Pb4Cd2Te3Se3 (C2)

This crystal was modelled from Pb2CdS3 (Immm; itself made from PbS by substitution) by replacing S by Se, then replacing 50% of the Se by Te in an ordered pattern.

How was it computed?
r2SCAN: meta-GGA DFT (our DFT code), gave the structure
HSE06: hybrid DFT (our DFT code), relaxed for itself
PBEsol: plane-wave DFT (our DFT code), relaxed for itself

Computing times, on virtual CPUs of a shared AMD EPYC server
Method | k-points | One run
r2SCAN (our DFT code) | 6×6×5 | 3.9 min on 2 CPUs
PBEsol (our DFT code) | 6×6×5 | 2 min on 2 CPUs
r2SCAN+SOC (our DFT code) | 6×6×5 | 3.5 min on 8 CPUs
v2-sregTM (VASP) | 6×6×5 | not given
DSH+SOC (our DFT code) | 3×3×3 | 6.5 min on 8 CPUs
HSE06 (our DFT code) | 6×6×5 | 90 s on 16 CPUs
One run is the wall time to compute the 12-atom cell from scratch, at fixed geometry with those k-points, plus any analysis of its bands, orbitals and charges, which differs between methods. One run of DSH+SOC (our DFT code) leaves out the run for its permittivity.

A machine-learned potential finds that this structure, once disturbed, distorts and gains at least 6 meV per atom. Spin-orbit coupling is left out of the properties listed below, though the crystal holds Pb and Te.

Where are the atoms?
The crystal is monoclinic (C2). Its primitive cell in extended XYZ format, in Å:
12
Lattice="-2.1926 -3.1456 6.6335 2.1926 3.1456 6.6335 -4.3669 6.2786 0" pbc="T T T"
Se -2.188 -0.003 8.93
Se -2.179 6.282 4.568
Se -4.371 3.136 6.725
Te -2.179 6.282 8.581
Te -2.188 -0.003 4.772
Te 0.005 3.142 6.682
Cd -2.307 3.271 13.134
Cd -4.243 6.147 6.5
Pb -2.308 3 8.804
Pb -4.243 6.418 2.17
Pb -0.059 -0.076 11.001
Pb -2.124 3.215 4.368

What does the calculation predict?
Band gap (eV): r2SCAN gives 0.55, HSE06 gives 0.76, PBEsol gives 0.02
Formation energy (eV/atom): r2SCAN gives −0.547, HSE06 gives −0.503, PBEsol gives −0.401
Volume per atom (Å³): r2SCAN gives 30.41, HSE06 gives 30.47, PBEsol gives 28.83
Harmonic-mean electron mass (m_e): HSE06 gives 0.166

In r2SCAN the valence edge is mainly Te p, Se p and Pb s; the conduction edge is mainly Pb p and Cd s.

What is known of its stability?
At 0 K, r2SCAN finds a vibration that is very soft or unstable.